Relaxed structures: K3NaCr2O8

In K3NaCr2O8, every Na atom was replaced by Li, Cu or Ag. Each began in the structure of K3NaCr2O8, and the atoms and the lattice relaxed within its symmetry.

K3LiCr2O8 (P-3m1), relaxed in PBEsol (VASP):
{"group": "P-3m1", "cell": {"a": 5.66, "c": 7.363}, "sites": [["Cr", "2d", "1/3", "2/3", 0.2634], ["K", "1b", 0, 0, 0.5], ["K", "2d", "1/3", "2/3", 0.8358], ["Li", "1a", 0, 0, 0], ["O", "2d", "1/3", "2/3", 0.4846], ["O", "6i", 0.1752, 0.3505, 0.1843]]}

K3CuCr2O8 (P-3m1), relaxed in PBEsol (VASP):
{"group": "P-3m1", "cell": {"a": 5.614, "c": 7.348}, "sites": [["Cr", "2d", "1/3", "2/3", 0.2574], ["Cu", "1a", 0, 0, 0], ["K", "1b", 0, 0, 0.5], ["K", "2d", "1/3", "2/3", 0.8318], ["O", "2d", "1/3", "2/3", 0.4793], ["O", "6i", 0.1724, 0.3449, 0.1774]]}

K3AgCr2O8 (P-3m1), relaxed in PBEsol (VASP):
{"group": "P-3m1", "cell": {"a": 5.791, "c": 7.503}, "sites": [["Ag", "1a", 0, 0, 0], ["Cr", "2d", "1/3", "2/3", 0.2785], ["K", "1b", 0, 0, 0.5], ["K", "2d", "1/3", "2/3", 0.839], ["O", "2d", "1/3", "2/3", 0.4953], ["O", "6i", 0.1783, 0.3565, 0.2006]]}

K3AgCr2O8 (P-3m1), held on the lattice of K3NaCr2O8, relaxed in PBEsol (VASP):
{"group": "P-3m1", "cell": {"a": 5.823, "c": 7.485}, "sites": [["Ag", "1a", 0, 0, 0], ["Cr", "2d", "1/3", "2/3", 0.2775], ["K", "1b", 0, 0, 0.5], ["K", "2d", "1/3", "2/3", 0.8388], ["O", "2d", "1/3", "2/3", 0.4949], ["O", "6i", 0.179, 0.3579, 0.1997]]}
